CrRe13B6 (P3m1)

The starting structure is Materials Project mp-1226393.

VASP relaxed the atoms and the lattice in PBE, with PBE PAW potentials (B, Cr_pv, Re), a 520 eV cutoff, Gaussian smearing of 0.1 eV and 4×4×6 k-points along the computed cell's own vectors. The spins are collinear and spin–orbit coupling is left out, so no moment has an orbital part. An atom's moment is the part within a sphere round it, so the atoms' moments needn't add up to the cell's.

Computing times, on virtual CPUs of a shared server
Method | k-points | Work | Runs | Total CPU time
PBE (VASP) | 4×4×6 | 1 cell of 20 atoms, relaxed | 3 | 52 min
A total includes any relaxation, mostly from another method's geometry, and further runs for band edges, spin states, other properties or references, whose cells and meshes can differ.

The PBE formation energy is against the pure elements, each relaxed by the same method, and has no fitted corrections. In a test on known compounds, such values lay typically 0.05 eV per atom from measured enthalpies, and over 0.18 in one case of ten. It doesn't show whether the crystal is stable against other compounds.

The crystal is trigonal (P3m1). Its 20-atom cell in POSCAR format:
CrRe13B6
1.0
7.4919 0 0
-3.746 6.4882 0
0 0 4.9207
B Cr Re
6 1 13
Direct
0.4764 0.5236 0.161
0.0472 0.5236 0.161
0.4764 0.9528 0.161
0.8596 0.1404 0.6527
0.2808 0.1404 0.6527
0.8596 0.7192 0.6527
0 0 0.4076
0.2102 0.7898 0.4535
0.5796 0.7898 0.4535
0.2102 0.4204 0.4535
0.1197 0.8803 0.953
0.7606 0.8803 0.953
0.1197 0.2394 0.953
0.3333 0.6667 0.9088
0.7903 0.2097 0.2499
0.4193 0.2097 0.2499
0.7903 0.5807 0.2499
0.544 0.456 0.7499
0.9119 0.456 0.7499
0.544 0.0881 0.7499

Spin moments in μB, in the same order of atoms:
PBE: 0.00 0.00 0.00 0.00 0.00 0.00 0.02 0.00 0.00 0.00 0.00 0.00 0.00 0.00 0.00 0.00 0.00 0.00 0.00 0.00

Property | Method and value
Net spin moment of the 20-atom cell | PBE gives 0.02 μB
Formation energy | PBE gives −0.230 eV/atom
Volume | PBE gives 11.96 Å³ per atom

In PBE the state given has no atom with a moment of 0.1 μB or more, and no gap or one of under 0.1 eV. Its spins started with sizes of 3 μB on Cr. The crystal was relaxed from a start with parallel spins. No antiparallel start was tried, and one might keep its moments. The relaxation kept the symmetry of the atoms and their starting spins. Any distortions of under 0.02 Å were then averaged out.